Crystal record: YCu2Al3 (P6/mmm)

The starting structure is a calculated one from the Open Quantum Materials Database.

How was it computed?
We optimised the atoms and lattice with plane-wave r2SCAN in our DFT code, keeping the symmetry. For comparison we relaxed it with PBEsol (our DFT code).

Computing times, on virtual CPUs of a shared Intel Xeon server
Method | k-points | One run
r2SCAN (our DFT code) | 9×9×10 | 56 s on 1 CPU
PBEsol (our DFT code) | 9×9×10 | 43 s on 1 CPU
MGGAC (VASP) | 9×9×10 | not given
r2SCAN+SOC (our DFT code) | 9×9×10 | 1.8 min on 1 CPU
HSE06 (our DFT code) | 7×7×8 | 66 s on 4 CPUs
HSEsol (our DFT code) | 7×7×8 | 58 s on 4 CPUs
One run is the wall time to compute the 6-atom cell from scratch, at fixed geometry with those k-points, plus any analysis of its bands, orbitals and charges, which differs between methods.

The plasma energy is the unscreened one, from the bands' slopes on the Fermi surface, which was sampled on a fine grid of its own, and not on the k-mesh. It is not the plasmon's energy, which is shifted by transitions between bands. Among metals that have been measured, Drude fits to optical data mostly come within 10% of such values for simple and noble metals. They are up to about 40% lower for transition metals and their compounds, and lower still for strongly correlated ones. The mean over directions is a root mean square. The resistivity is only the part that phonons cause in a perfect, ordered crystal, by the Boltzmann equation with harmonic phonons and no thermal expansion. In tests, half of 74 compounds measured 1.1 to 2 times r2SCAN's value, or 1.2 to 2.1 times PBEsol's, in part from their defects. A quarter measured more, carbides often several times as much, and a few about a third less than was computed. The mean over directions is the inverse of the mean conductivity, and is near a polycrystal's value.

Where are the atoms?
{"space_group": "P6/mmm (No. 191)", "abc_angstrom": [5.311, 5.311, 4.033], "angles": [90, 90, 120], "sites": [["Al", "3g", 0, 0.5, 0.5], ["Cu", "2c", 0.3333, 0.6667, 0], ["Y", "1a", 0, 0, 0]]}

What does the calculation predict?
Property | r2SCAN | PBEsol
Formation energy (eV/atom) | −0.493 | −0.449
Volume per atom (Å³) | 16.42 | 16.22
Resistivity from phonons at 300 K (mean over directions), in μΩ cm | 14.4 | 17.3
Drude plasma energy (mean over directions), in eV | 4.49 | 4.37

It has no band gap in r2SCAN. It has none in HSE06 or HSEsol either.

What is known of its stability?
At 0 K, r2SCAN finds no imaginary vibration in a supercell of 72 atoms.